Relaxed structures: CaCN2

In CaCN2, every C atom was replaced by Ge or Sn. Each began in the structure of CaCN2, and the atoms and the lattice relaxed within its symmetry.

CaCN2 (R-3m), relaxed in AM05 (VASP):
{"group": "R-3m", "cell": {"a": 3.682, "c": 14.784}, "sites": [["C", "3b", 0, 0, 0.5], ["Ca", "3a", 0, 0, 0], ["N", "6c", 0, 0, 0.4165]]}

CaGeN2 (R-3m), relaxed in r2SCAN (VASP):
{"group": "R-3m", "cell": {"a": 3.76, "c": 17.374}, "sites": [["Ca", "3a", 0, 0, 0], ["Ge", "3b", 0, 0, 0.5], ["N", "6c", 0, 0, 0.4031]]}

CaGeN2 (R-3m), relaxed in AM05 (VASP):
{"group": "R-3m", "cell": {"a": 3.746, "c": 17.416}, "sites": [["Ca", "3a", 0, 0, 0], ["Ge", "3b", 0, 0, 0.5], ["N", "6c", 0, 0, 0.4017]]}

CaSnN2 (R-3m), unstable to distortion according to a learned potential, relaxed in r2SCAN (VASP):
{"group": "R-3m", "cell": {"a": 3.808, "c": 18.504}, "sites": [["Ca", "3a", 0, 0, 0], ["N", "6c", 0, 0, 0.3977], ["Sn", "3b", 0, 0, 0.5]]}

CaSnN2 (R-3m), unstable to distortion according to a learned potential, relaxed in AM05 (VASP):
{"group": "R-3m", "cell": {"a": 3.782, "c": 18.448}, "sites": [["Ca", "3a", 0, 0, 0], ["N", "6c", 0, 0, 0.3971], ["Sn", "3b", 0, 0, 0.5]]}
